Relaxed structures: Mo4AlC3

A uniaxial stress strained Mo4AlC3 along [11-20]. Positive strain is tensile. Indices refer to the conventional cell of the ordered crystal (P63/mmc). The atoms and the rest of the lattice relaxed, so that the only stress is the imposed one.

Mo4AlC3 (P63/mmc), -3% uniaxial strain along [11-20], relaxed in r2SCAN (VASP):
{"group": "Cmcm", "cell": {"a": 3.006, "b": 5.291, "c": 23.803}, "sites": [["Al", "4c", 0, 0.3289, 0.25], ["C", "4a", 0, 0, 0], ["C", "8f", 0, 0.335, 0.6096], ["Mo", "8f", 0, 0.0034, 0.6579], ["Mo", "8f", 0, 0.334, 0.0531]]}

Mo4AlC3 (P63/mmc), -3% uniaxial strain along [11-20], relaxed in PBEsol (GPAW):
{"group": "Cmcm", "cell": {"a": 2.984, "b": 5.254, "c": 23.655}, "sites": [["Al", "4c", 0, 0.328, 0.25], ["C", "4a", 0, 0, 0], ["C", "8f", 0, 0.3355, 0.6094], ["Mo", "8f", 0, 0.004, 0.6577], ["Mo", "8f", 0, 0.333, 0.053]]}

Mo4AlC3 (P63/mmc), -1.5% uniaxial strain along [11-20], relaxed in r2SCAN (VASP):
{"group": "Cmcm", "cell": {"a": 3.052, "b": 5.388, "c": 23.409}, "sites": [["Al", "4c", 0, 0.3326, 0.25], ["C", "4a", 0, 0, 0], ["C", "8f", 0, 0.3333, 0.6101], ["Mo", "8f", 0, 0.0012, 0.6543], ["Mo", "8f", 0, 0.3344, 0.0562]]}

Mo4AlC3 (P63/mmc), -1.5% uniaxial strain along [11-20], relaxed in PBEsol (GPAW):
{"group": "Cmcm", "cell": {"a": 3.03, "b": 5.344, "c": 23.249}, "sites": [["Al", "4c", 0, 0.3309, 0.25], ["C", "4a", 0, 0, 0], ["C", "8f", 0, 0.3344, 0.6098], ["Mo", "8f", 0, 0.0024, 0.6545], ["Mo", "8f", 0, 0.3333, 0.0558]]}

Mo4AlC3 (P63/mmc), +1.5% uniaxial strain along [11-20], relaxed in r2SCAN (VASP):
{"group": "Cmcm", "cell": {"a": 3.145, "b": 5.34, "c": 23.225}, "sites": [["Al", "4c", 0, 0.3339, 0.75], ["C", "4a", 0, 0, 0], ["C", "8f", 0, 0.3336, 0.1102], ["Mo", "8f", 0, 0.0011, 0.6535], ["Mo", "8f", 0, 0.3318, 0.5565]]}

Mo4AlC3 (P63/mmc), +1.5% uniaxial strain along [11-20], relaxed in PBEsol (GPAW):
{"group": "Cmcm", "cell": {"a": 3.122, "b": 5.304, "c": 23.04}, "sites": [["Al", "4c", 0, 0.3356, 0.75], ["C", "4a", 0, 0, 0], ["C", "8f", 0, 0.3325, 0.1098], ["Mo", "8f", 0, 0.0021, 0.6535], ["Mo", "8f", 0, 0.3331, 0.5561]]}

Mo4AlC3 (P63/mmc), +3% uniaxial strain along [11-20], relaxed in r2SCAN (VASP):
{"group": "Cmcm", "cell": {"a": 3.192, "b": 5.31, "c": 23.146}, "sites": [["Al", "4c", 0, 0.3349, 0.75], ["C", "4a", 0, 0, 0], ["C", "8f", 0, 0.334, 0.1104], ["Mo", "8f", 0, 0.0024, 0.6532], ["Mo", "8f", 0, 0.33, 0.5567]]}

Mo4AlC3 (P63/mmc), +3% uniaxial strain along [11-20], relaxed in PBEsol (GPAW):
{"group": "Cmcm", "cell": {"a": 3.169, "b": 5.275, "c": 22.956}, "sites": [["Al", "4c", 0, 0.3383, 0.75], ["C", "4a", 0, 0, 0], ["C", "8f", 0, 0.3319, 0.11], ["Mo", "8f", 0, 0.0042, 0.6532], ["Mo", "8f", 0, 0.3325, 0.5563]]}

Mo4AlC3 (P63/mmc), +3% uniaxial strain along [11-20], other dimensions held, relaxed in r2SCAN (VASP):
{"group": "Cmcm", "cell": {"a": 3.192, "b": 5.367, "c": 23.311}, "sites": [["Al", "4c", 0, 0.3322, 0.75], ["C", "4a", 0, 0, 0], ["C", "8f", 0, 0.3346, 0.1101], ["Mo", "8f", 0, 0.001, 0.6523], ["Mo", "8f", 0, 0.3303, 0.5566]]}

Mo4AlC3 (P63/mmc), +3% uniaxial strain along [11-20], other dimensions held, relaxed in PBEsol (GPAW):
{"group": "Cmcm", "cell": {"a": 3.169, "b": 5.328, "c": 23.134}, "sites": [["Al", "4c", 0, 0.3351, 0.75], ["C", "4a", 0, 0, 0], ["C", "8f", 0, 0.3328, 0.1097], ["Mo", "8f", 0, 0.0027, 0.6524], ["Mo", "8f", 0, 0.3324, 0.5562]]}
